Relaxed structures: Pd3Pt

One point defect at a time was put into Pd3Pt: Pt-on-Pd antisite; Pd-on-Pt antisite. The perfect cell has 32 atoms. Its lattice was held, and the atoms relaxed.

A neutral Pt-on-Pd antisite in Pd3Pt (Pm-3m), 32-atom cell, relaxed in PBEsol (VASP):
{"group": "P4/mmm", "cell": {"a": 7.761, "c": 7.761}, "sites": [["Pd", "1b", 0, 0, 0.5], ["Pd", "1c", 0.5, 0.5, 0], ["Pd", "1d", 0.5, 0.5, 0.5], ["Pd", "2e", 0, 0.5, 0.5], ["Pd", "2f", 0, 0.5, 0], ["Pd", "8s", 0, 0.2501, 0.2506], ["Pd", "8t", 0.2502, 0.5, 0.2498], ["Pt", "1a", 0, 0, 0], ["Pt", "4j", 0.2495, 0.2495, 0], ["Pt", "4k", 0.2505, 0.2505, 0.5]]}

A neutral Pd-on-Pt antisite in Pd3Pt (Pm-3m), 32-atom cell, relaxed in PBEsol (VASP):
{"group": "Pm-3m", "cell": {"a": 7.761}, "sites": [["Pd", "1a", 0, 0, 0], ["Pd", "12i", 0, 0.2502, 0.2502], ["Pd", "12j", 0.2499, 0.2499, 0.5], ["Pt", "1b", 0.5, 0.5, 0.5], ["Pt", "3c", 0, 0.5, 0.5], ["Pt", "3d", 0, 0, 0.5]]}
